Relaxed structures: NaNCO

In NaNCO, every Na atom was replaced by Li, K or Ag. Each began in the structure of NaNCO, and the atoms and the lattice relaxed within its symmetry.

LiNCO (R3m), relaxed in PBEsol (VASP):
{"group": "R3m", "cell": {"a": 3.223, "c": 14.259}, "sites": [["C", "3a", 0, 0, 0.0002], ["Li", "3a", 0, 0, 0.4917], ["N", "3a", 0, 0, 0.0838], ["O", "3a", 0, 0, 0.9143]]}

KNCO (R3m), relaxed in PBEsol (VASP):
{"group": "R3m", "cell": {"a": 4.142, "c": 15.927}, "sites": [["C", "3a", 0, 0, 0.0012], ["K", "3a", 0, 0, 0.5044], ["N", "3a", 0, 0, 0.9261], ["O", "3a", 0, 0, 0.0783]]}

KNCO (R3m), relaxed in LDA (SIESTA):
{"group": "R3m", "cell": {"a": 3.971, "c": 15.63}, "sites": [["C", "3a", 0, 0, 0.002], ["K", "3a", 0, 0, 0.5026], ["N", "3a", 0, 0, 0.9247], ["O", "3a", 0, 0, 0.0807]]}

AgNCO (R3m), relaxed in LDA (SIESTA) (doubtful: it relaxed to a cell whose proportions differ from the given one's by over 8%):
{"group": "R3m", "cell": {"a": 3.4, "c": 15.63}, "sites": [["Ag", "3a", 0, 0, 0.514], ["C", "3a", 0, 0, 0.9986], ["N", "3a", 0, 0, 0.9207], ["O", "3a", 0, 0, 0.0767]]}

AgNCO (R3m), held on the lattice of NaNCO, relaxed in PBEsol (VASP):
{"group": "R3m", "cell": {"a": 3.608, "c": 15.103}, "sites": [["Ag", "3a", 0, 0, 0.5184], ["C", "3a", 0, 0, 0.997], ["N", "3a", 0, 0, 0.9171], ["O", "3a", 0, 0, 0.0775]]}
